Relaxed structures: Hf2ZrTiO8

In Hf2ZrTiO8, every Zr atom was replaced by Nb or Sn. Each began in the structure of Hf2ZrTiO8, and the atoms and the lattice relaxed within its symmetry.

Hf2ZrTiO8 (I-42m), relaxed in WC (SIESTA):
{"group": "I-42m", "cell": {"a": 5.008, "c": 10.369}, "sites": [["Hf", "4d", 0, 0.5, 0.25], ["O", "8i", 0.2108, 0.2108, 0.6559], ["O", "8i", 0.2234, 0.2234, 0.9057], ["Ti", "2a", 0, 0, 0], ["Zr", "2b", 0, 0, 0.5]]}

Hf2NbTiO8 (I-42m), spin-polarized, relaxed in PBEsol (Quantum ESPRESSO):
{"group": "I-42m", "cell": {"a": 4.995, "c": 10.19}, "sites": [["Hf", "4d", 0, 0.5, 0.25], ["Nb", "2b", 0, 0, 0.5], ["O", "8i", 0.2017, 0.2017, 0.6526], ["O", "8i", 0.2215, 0.2215, 0.9028], ["Ti", "2a", 0, 0, 0]]}

Hf2NbTiO8 (I-42m), spin-polarized, relaxed in WC (SIESTA):
{"group": "I-42m", "cell": {"a": 4.997, "c": 10.204}, "sites": [["Hf", "4d", 0, 0.5, 0.25], ["Nb", "2b", 0, 0, 0.5], ["O", "8i", 0.2029, 0.2029, 0.6527], ["O", "8i", 0.2222, 0.2222, 0.9025], ["Ti", "2a", 0, 0, 0]]}

Hf2SnTiO8 (I-42m), relaxed in PBEsol (Quantum ESPRESSO):
{"group": "I-42m", "cell": {"a": 5.008, "c": 10.356}, "sites": [["Hf", "4d", 0, 0.5, 0.25], ["O", "8i", 0.2091, 0.2091, 0.656], ["O", "8i", 0.2237, 0.2237, 0.9061], ["Sn", "2b", 0, 0, 0.5], ["Ti", "2a", 0, 0, 0]]}

Hf2SnTiO8 (I-42m), relaxed in WC (SIESTA):
{"group": "I-42m", "cell": {"a": 5.018, "c": 10.413}, "sites": [["Hf", "4d", 0, 0.5, 0.25], ["O", "8i", 0.2123, 0.2123, 0.657], ["O", "8i", 0.2238, 0.2238, 0.9054], ["Sn", "2b", 0, 0, 0.5], ["Ti", "2a", 0, 0, 0]]}
